Relaxed structures: VSn2

A uniaxial stress strained VSn2 along [010]. Positive strain is tensile. The atoms and the rest of the lattice relaxed, so that the only stress is the imposed one.

VSn2 (Fddd), relaxed in PBEsol (VASP):
{"group": "Fddd", "origin": 2, "cell": {"a": 5.445, "b": 9.354, "c": 18.511}, "sites": [["Sn", "16f", 0.125, 0.2914, 0.625], ["Sn", "16g", 0.125, 0.125, 0.0411], ["V", "16g", 0.125, 0.125, 0.4975]]}

VSn2 (Fddd), -0.8% uniaxial strain along [010], relaxed in PBEsol (VASP):
{"group": "Fddd", "origin": 2, "cell": {"a": 5.458, "b": 9.279, "c": 18.547}, "sites": [["Sn", "16f", 0.125, 0.2919, 0.625], ["Sn", "16g", 0.125, 0.125, 0.0413], ["V", "16g", 0.125, 0.125, 0.4974]]}

VSn2 (Fddd), +0.8% uniaxial strain along [010], relaxed in PBEsol (VASP):
{"group": "Fddd", "origin": 2, "cell": {"a": 5.431, "b": 9.429, "c": 18.477}, "sites": [["Sn", "16f", 0.125, 0.2911, 0.625], ["Sn", "16g", 0.125, 0.125, 0.041], ["V", "16g", 0.125, 0.125, 0.4977]]}

VSn2 (Fddd), +1.6% uniaxial strain along [010], relaxed in PBEsol (VASP):
{"group": "Fddd", "origin": 2, "cell": {"a": 5.417, "b": 9.504, "c": 18.443}, "sites": [["Sn", "16f", 0.125, 0.2907, 0.125], ["Sn", "16g", 0.125, 0.125, 0.5408], ["V", "16g", 0.125, 0.125, 0.2522]]}

VSn2 (Fddd), +1.6% uniaxial strain along [010], other dimensions held, relaxed in PBEsol (VASP):
{"group": "Fddd", "origin": 2, "cell": {"a": 5.445, "b": 9.504, "c": 18.511}, "sites": [["Sn", "16f", 0.125, 0.2908, 0.625], ["Sn", "16g", 0.125, 0.125, 0.0407], ["V", "16g", 0.125, 0.125, 0.4977]]}
